Relaxed structures: Au2ZnSnS4

In Au2ZnSnS4, every Sn atom was replaced by Ge or Pb. Each began in the structure of Au2ZnSnS4, and the atoms and the lattice relaxed within its symmetry.

Au2ZnGeS4 (I-42m), held on the lattice of Au2ZnSnS4, relaxed in PBEsol (Quantum ESPRESSO):
{"group": "I-42m", "cell": {"a": 5.537, "c": 11.528}, "sites": [["Au", "4d", 0, 0.5, 0.25], ["Ge", "2b", 0, 0, 0.5], ["S", "8i", 0.2418, 0.2418, 0.3848], ["Zn", "2a", 0, 0, 0]]}
